Relaxed structures: NbTi5O12

Biaxial strain was applied to NbTi5O12 in the (001) plane. Positive strain is tensile. Indices refer to the conventional cell of the ordered crystal (C2/m). On the tetragonal axes of the simpler crystal in which Ti and Nb aren't told apart, (001) is of the type {111}. The atoms and the rest of the lattice relaxed, so that the only stress is the imposed one.

NbTi5O12 (C2/m), relaxed in PBEsol (VASP):
{"group": "C2/m", "cell": {"a": 8.817, "b": 6.57, "c": 7.176, "beta": 113.48}, "sites": [["Nb", "2c", 0, 0, 0.5], ["O", "4g", 0, 0.3035, 0], ["O", "4i", 0.0668, 0.5, 0.3713], ["O", "4i", 0.1022, 0, 0.2965], ["O", "4i", 0.2311, 0, 0.0342], ["O", "8j", 0.168, 0.198, 0.6683], ["Ti", "2a", 0, 0, 0], ["Ti", "4i", 0.1617, 0.5, 0.1629], ["Ti", "4i", 0.1625, 0.5, 0.673]]}

NbTi5O12 (C2/m), -0.8% biaxial strain in the (001) plane, relaxed in PBEsol (VASP):
{"group": "C2/m", "cell": {"a": 8.746, "b": 6.518, "c": 7.193, "beta": 113.04}, "sites": [["Nb", "2c", 0, 0, 0.5], ["O", "4g", 0, 0.3032, 0], ["O", "4i", 0.068, 0.5, 0.3723], ["O", "4i", 0.1013, 0, 0.2956], ["O", "4i", 0.2322, 0, 0.0349], ["O", "8j", 0.1683, 0.1982, 0.6684], ["Ti", "2a", 0, 0, 0], ["Ti", "4i", 0.1617, 0.5, 0.163], ["Ti", "4i", 0.1623, 0.5, 0.6733]]}

NbTi5O12 (C2/m), -1.6% biaxial strain in the (001) plane, relaxed in PBEsol (VASP):
{"group": "C2/m", "cell": {"a": 8.676, "b": 6.465, "c": 7.211, "beta": 112.59}, "sites": [["Nb", "2c", 0, 0, 0.5], ["O", "4g", 0, 0.303, 0], ["O", "4i", 0.0692, 0.5, 0.3733], ["O", "4i", 0.1003, 0, 0.2947], ["O", "4i", 0.2333, 0, 0.0356], ["O", "8j", 0.1686, 0.1983, 0.6685], ["Ti", "2a", 0, 0, 0], ["Ti", "4i", 0.1618, 0.5, 0.1631], ["Ti", "4i", 0.1622, 0.5, 0.6737]]}

NbTi5O12 (C2/m), -2.4% biaxial strain in the (001) plane, relaxed in PBEsol (VASP):
{"group": "C2/m", "cell": {"a": 8.605, "b": 6.413, "c": 7.23, "beta": 112.14}, "sites": [["Nb", "2c", 0, 0, 0.5], ["O", "4g", 0, 0.3029, 0], ["O", "4i", 0.0704, 0.5, 0.3743], ["O", "4i", 0.0993, 0, 0.2938], ["O", "4i", 0.2344, 0, 0.0363], ["O", "8j", 0.169, 0.1983, 0.6686], ["Ti", "2a", 0, 0, 0], ["Ti", "4i", 0.1618, 0.5, 0.1633], ["Ti", "4i", 0.162, 0.5, 0.6741]]}

NbTi5O12 (C2/m), -2.4% biaxial strain in the (001) plane, other dimensions held, relaxed in PBEsol (VASP):
{"group": "C2/m", "cell": {"a": 8.605, "b": 6.413, "c": 7.149, "beta": 112.97}, "sites": [["Nb", "2c", 0, 0, 0.5], ["O", "4g", 0, 0.3018, 0], ["O", "4i", 0.0706, 0.5, 0.3738], ["O", "4i", 0.1007, 0, 0.2955], ["O", "4i", 0.2333, 0, 0.0341], ["O", "8j", 0.1691, 0.1995, 0.6693], ["Ti", "2a", 0, 0, 0], ["Ti", "4i", 0.1618, 0.5, 0.1635], ["Ti", "4i", 0.1619, 0.5, 0.6742]]}
